Relaxed structures: LaYBiTe

Films of LaYBiTe with (11-20) faces were cut to different thicknesses. Each has the bulk's composition, and bare surfaces. The in-plane lattice was held at the bulk's, and all atoms relaxed.

LaYBiTe (R3m), relaxed in PBEsol:
{"group": "R3m", "cell": {"a": 4.477, "c": 21.802}, "sites": [["Bi", "3a", 0, 0, 0.7543], ["La", "3a", 0, 0, 0.9998], ["Te", "3a", 0, 0, 0.2446], ["Y", "3a", 0, 0, 0.4997]]}

The (11-20) surface of LaYBiTe (R3m), 4.5 Å film, relaxed in r2SCAN:
8
Lattice="7.845 0.0096 0 -2.6345 7.406 0 0 0 15.2387" pbc="T T F"
Bi 3.831 5.685 6.158
Te 1.405 1.744 6.33
La 6.492 3.676 6.773
Y 3.965 0.039 7.094
Y 2.648 3.742 8.144
La 5.175 7.379 8.465
Te 0.088 5.447 8.909
Bi 5.148 1.982 9.081

The (11-20) surface of LaYBiTe (R3m), 4.5 Å film, relaxed in PBEsol:
8
Lattice="7.7135 0.0006 0 -2.5988 7.3054 0 0 0 15.2387" pbc="T T F"
Bi 3.771 5.602 6.157
Te 1.366 1.721 6.341
La 6.388 3.607 6.766
Y 3.893 0.042 7.086
Y 2.594 3.694 8.153
La 5.089 7.26 8.473
Te 0.067 5.373 8.898
Bi 5.071 1.949 9.082

The (11-20) surface of LaYBiTe (R3m), 6.7 Å film, relaxed in r2SCAN:
12
Lattice="7.845 0.0096 0 -2.6345 7.406 0 0 0 17.4774" pbc="T T F"
Bi 3.796 5.561 6.267
Te 1.452 1.848 6.484
La -1.317 3.768 6.538
Y 1.295 7.357 6.815
Bi 5.197 1.934 8.739
Y 2.65 3.765 8.739
Te 0.024 5.499 8.739
La 5.166 7.368 8.739
Y 1.295 7.357 10.662
La -1.317 3.768 10.939
Te 1.452 1.848 10.993
Bi 3.796 5.561 11.21

The (11-20) surface of LaYBiTe (R3m), 6.7 Å film, relaxed in PBEsol:
12
Lattice="7.7135 0.0006 0 -2.5988 7.3054 0 0 0 17.4774" pbc="T T F"
Bi 3.726 5.47 6.278
Te 1.417 1.827 6.506
La -1.276 3.699 6.546
Y 1.258 7.266 6.832
Bi 5.114 1.916 8.739
Y 2.585 3.717 8.739
Te 0.007 5.418 8.739
La 5.078 7.253 8.739
Y 1.258 7.266 10.645
La -1.276 3.699 10.932
Te 1.417 1.827 10.972
Bi 3.726 5.47 11.199

The (11-20) surface of LaYBiTe (R3m), 9.0 Å film, relaxed in r2SCAN:
16
Lattice="7.845 0.0096 0 -2.6345 7.406 0 0 0 19.7161" pbc="T T F"
Bi 3.776 5.559 6.211
Te 1.456 1.851 6.363
La -1.312 3.782 6.658
Y 1.284 7.348 6.857
Y 2.631 3.739 8.58
La 5.198 7.388 8.574
Bi 5.166 1.877 8.778
Te 0.076 5.548 8.884
Te 1.393 1.845 10.832
Bi 3.849 5.58 10.938
Y 3.948 0.036 11.136
La 6.515 3.685 11.143
Y 2.602 3.645 12.859
La 0.005 0.079 13.058
Te 0.138 5.554 13.353
Bi 5.094 1.856 13.505

The (11-20) surface of LaYBiTe (R3m), 9.0 Å film, relaxed in PBEsol:
16
Lattice="7.7135 0.0006 0 -2.5988 7.3054 0 0 0 19.7161" pbc="T T F"
Bi 3.705 5.465 6.246
Te 1.426 1.835 6.394
La -1.264 3.727 6.696
Y 1.238 7.244 6.888
Y 2.566 3.684 8.615
La 5.112 7.278 8.586
Bi 5.082 1.85 8.797
Te 0.06 5.469 8.913
Te 1.359 1.816 10.803
Bi 3.783 5.503 10.92
Y 3.866 0.031 11.101
La 6.411 3.626 11.13
Y 2.538 3.592 12.828
La 0.036 0.074 13.02
Te 0.127 5.488 13.322
Bi 5.004 1.812 13.47
